Relaxed structures: ZrTiSi4

One point defect at a time was put into ZrTiSi4: Ti vacancy; Zr vacancy. The perfect cell has 30 atoms. Its lattice was held, and the atoms relaxed.

A neutral Ti vacancy in ZrTiSi4 (Amm2), 30-atom cell, relaxed in r2SCAN:
29
Lattice="-3.6138 -7.2082 0 7.2276 -3.6041 0 3.6138 -1.8021 7.1295" pbc="T T T"
Si 0.026 -9.017 0.629
Si 3.609 -8.977 0.604
Si 0 -5.406 0.579
Si 3.619 -5.439 0.604
Si -0.026 -1.796 0.629
Zr -1.8 -7.21 1.525
Zr 1.787 -7.2 1.526
Zr 5.441 -7.216 1.526
Zr 1.8 -3.602 1.525
Zr 5.421 -3.604 1.517
Si 1.807 -9.02 3.672
Si -0.001 -7.2 3.717
Si 3.614 -7.208 3.659
Si 7.228 -7.217 3.717
Si 5.42 -5.397 3.672
Si 3.618 -3.606 3.671
Si 7.224 -3.602 3.671
Si 1.807 -1.802 3.673
Si 5.452 -9.016 3.768
Si 1.776 -5.401 3.768
Ti 0.001 -9.003 5.683
Ti 3.603 -9.008 5.681
Ti 3.625 -5.409 5.681
Ti 7.226 -5.414 5.683
Si 5.472 -10.713 6.153
Si 5.481 -7.323 6.161
Si 8.984 -7.307 6.153
Si 1.747 -7.093 6.161
Si 5.421 -3.604 6.261

A neutral Zr vacancy in ZrTiSi4 (Amm2), 30-atom cell, relaxed in r2SCAN:
29
Lattice="-3.6138 -7.2082 0 7.2276 -3.6041 0 3.6138 -1.8021 7.1295" pbc="T T T"
Si 0 -1.802 0.606
Si 0.073 -8.871 0.725
Si 3.541 -5.545 0.725
Si 3.508 -8.855 0.754
Si 0.105 -5.561 0.754
Zr -1.855 -7.192 1.493
Zr 5.468 -7.224 1.493
Zr 1.825 -3.595 1.473
Zr 5.403 -3.613 1.473
Si 1.802 -8.988 3.613
Si 0.037 -7.209 3.568
Si 3.577 -7.208 3.568
Si 1.812 -5.429 3.613
Si 5.421 -9.01 3.673
Si 7.237 -7.201 3.668
Si 5.42 -5.414 3.667
Si 3.614 -3.604 3.664
Si 7.219 -3.611 3.668
Si 1.807 -1.794 3.667
Ti 0.014 -9.006 5.64
Ti 3.58 -8.997 5.634
Ti 7.262 -9.024 5.634
Ti 3.6 -5.41 5.64
Ti 7.228 -5.406 5.661
Si 9.001 -7.205 6.241
Si 5.454 -3.607 6.241
Si 5.42 -10.771 6.258
Si 5.422 -7.25 6.258
Si 1.807 -7.208 6.363

A neutral Zr vacancy in ZrTiSi4 (Amm2), 30-atom cell, relaxed in PBEsol:
29
Lattice="-3.6068 -7.1868 0 7.2135 -3.5934 0 3.6068 -1.7967 7.0014" pbc="T T T"
Si 0 -1.797 0.624
Si 0.086 -8.83 0.763
Si 3.483 -8.815 0.794
Si 0.124 -5.559 0.794
Si 3.521 -5.543 0.763
Zr 1.823 -3.58 1.43
Zr 5.39 -3.607 1.43
Zr -1.856 -7.167 1.45
Zr 5.463 -7.206 1.45
Si 1.797 -8.96 3.534
Si 0.039 -7.186 3.483
Si 3.567 -7.188 3.483
Si 1.81 -5.413 3.534
Si 5.41 -8.983 3.605
Si 7.227 -7.179 3.593
Si 5.411 -5.402 3.598
Si 3.607 -3.593 3.592
Si 7.2 -3.601 3.593
Si 1.803 -1.785 3.598
Ti 0.012 -8.975 5.546
Ti 3.573 -8.968 5.541
Ti 7.247 -8.999 5.541
Ti 3.594 -5.399 5.546
Ti 7.214 -5.39 5.573
Si 5.409 -10.738 6.118
Si 5.412 -7.229 6.118
Si 8.983 -7.187 6.105
Si 5.444 -3.594 6.105
Si 1.803 -7.187 6.235
